Relaxed structures: MgHg2Te3

In MgHg2Te3, a fraction x of the Te atoms was replaced by Se. Every composition used one cell of 12 atoms with 6 of these sites, and the atoms and the lattice relaxed.

MgHg2Te3 (Cm), relaxed in HSE06:
{"group": "Cm", "cell": {"a": 7.993, "b": 13.84, "c": 4.63, "beta": 125.4}, "sites": [["Hg", "4b", 0.0005, 0.3334, 0.0003], ["Mg", "2a", 0.4971, 0.5, 0.9974], ["Te", "2a", 0.2566, 0.5, 0.2569], ["Te", "4b", 0.2477, 0.1646, 0.2476]]}

MgHg2Te3 (Cm), relaxed in PBEsol:
{"group": "Cm", "cell": {"a": 7.935, "b": 13.747, "c": 4.6, "beta": 125.4}, "sites": [["Hg", "4b", 0.4999, 0.1667, 0.9999], ["Mg", "2a", 0.0028, 0, 0.0031], ["Te", "2a", 0.2448, 0, 0.7449], ["Te", "4b", 0.2513, 0.3347, 0.7512]]}

MgHg2Te3 (Cm), relaxed in r2SCAN:
{"group": "Cm", "cell": {"a": 7.998, "b": 13.852, "c": 4.637, "beta": 125.42}, "sites": [["Hg", "4b", 0.0005, 0.3334, 0.0005], ["Mg", "2a", 0.4966, 0.5, 0.9964], ["Te", "2a", 0.2577, 0.5, 0.2576], ["Te", "4b", 0.2474, 0.1643, 0.2475]]}

Mg2Hg4Te5Se (Cm), relaxed in HSE06:
{"group": "Cm", "cell": {"a": 7.893, "b": 13.681, "c": 7.893, "beta": 109.0}, "sites": [["Hg", "4b", 0.0022, 0.3384, 0.9977], ["Hg", "4b", 0.0033, 0.1665, 0.4957], ["Mg", "2a", 0.007, 0.5, 0.5267], ["Mg", "2a", 0.476, 0.5, 0.9922], ["Se", "2a", 0.1284, 0.5, 0.8732], ["Te", "2a", 0.1336, 0, 0.3668], ["Te", "4b", 0.1221, 0.1646, 0.8753], ["Te", "4b", 0.125, 0.3391, 0.3769]]}

Mg2Hg4Te5Se (Cm), relaxed in PBEsol:
{"group": "Cm", "cell": {"a": 7.838, "b": 13.58, "c": 7.841, "beta": 108.89}, "sites": [["Hg", "4b", 0.0016, 0.3382, 0.9982], ["Hg", "4b", 0.0041, 0.1666, 0.4955], ["Mg", "2a", 0.0072, 0.5, 0.5281], ["Mg", "2a", 0.4746, 0.5, 0.9914], ["Se", "2a", 0.1266, 0.5, 0.8749], ["Te", "2a", 0.1339, 0, 0.366], ["Te", "4b", 0.1221, 0.1652, 0.8745], ["Te", "4b", 0.1261, 0.3389, 0.3766]]}

Mg2Hg4Te5Se (Cm), relaxed in r2SCAN:
{"group": "Cm", "cell": {"a": 7.897, "b": 13.694, "c": 7.898, "beta": 108.96}, "sites": [["Hg", "4b", 0.0015, 0.3383, 0.9982], ["Hg", "4b", 0.0044, 0.1666, 0.4952], ["Mg", "2a", 0.0069, 0.5, 0.5278], ["Mg", "2a", 0.4747, 0.5, 0.9918], ["Se", "2a", 0.1286, 0.5, 0.8727], ["Te", "2a", 0.1345, 0, 0.3656], ["Te", "4b", 0.1212, 0.1644, 0.8752], ["Te", "4b", 0.1256, 0.3397, 0.3774]]}

Mg2Hg4Te3Se3 (P1), relaxed in PBEsol:
12
Lattice="4.4558 -0.0016 -6.2599 4.452 0.0021 6.2572 -2.2264 -6.6601 -3.1306" pbc="T T T"
Te 2.23 -4.464 -4.631
Hg 6.69 -2.262 -3.077
Hg 2.224 -2.18 -3.02
Te 4.476 -6.64 -1.615
Se 4.466 -2.254 -1.563
Se -0.006 -2.178 -1.542
Mg 4.459 -0.191 -0.065
Hg 0.053 -4.352 0.015
Hg 4.388 -4.377 0.038
Te 2.209 -0.001 1.521
Se 2.219 -4.422 1.587
Mg 2.224 -6.634 2.942

Mg2Hg4Te3Se3 (P1), relaxed in r2SCAN:
12
Lattice="4.4924 0.002 -6.3051 4.4916 -0.0023 6.3045 -2.2456 -6.6933 -3.15" pbc="T T T"
Te 2.247 -4.494 -4.666
Hg 6.745 -2.28 -3.099
Hg 2.247 -2.19 -3.047
Te 4.512 -6.676 -1.635
Se 4.502 -2.243 -1.559
Se -0.005 -2.172 -1.546
Mg 4.499 -0.181 -0.059
Hg 0.055 -4.372 0.011
Hg 4.423 -4.397 0.038
Te 2.232 -0.011 1.52
Se 2.238 -4.472 1.613
Mg 2.245 -6.676 2.982

Mg2Hg4TeSe5 (Cm), relaxed in PBEsol:
{"group": "Cm", "cell": {"a": 7.502, "b": 13.009, "c": 7.509, "beta": 108.88}, "sites": [["Hg", "4b", 0.0032, 0.329, 0.9975], ["Hg", "4b", 0.0036, 0.1651, 0.4969], ["Mg", "2a", 0.0086, 0.5, 0.5225], ["Mg", "2a", 0.4785, 0.5, 0.9876], ["Se", "2a", 0.3708, 0.5, 0.6269], ["Se", "4b", 0.377, 0.3371, 0.1225], ["Se", "4b", 0.3789, 0.1669, 0.6229], ["Te", "2a", 0.3667, 0, 0.1334]]}

Mg2Hg4TeSe5 (Cm), relaxed in r2SCAN:
{"group": "Cm", "cell": {"a": 7.56, "b": 13.073, "c": 7.56, "beta": 108.92}, "sites": [["Hg", "4b", 0.4963, 0.3348, 0.503], ["Hg", "4b", 0.4977, 0.1714, 0.002], ["Mg", "2a", 0.0205, 0, 0.0123], ["Mg", "2a", 0.4906, 0, 0.4783], ["Se", "2a", 0.1307, 0, 0.3711], ["Se", "4b", 0.1201, 0.3344, 0.3778], ["Se", "4b", 0.1231, 0.1615, 0.8783], ["Te", "2a", 0.1339, 0.5, 0.8661]]}
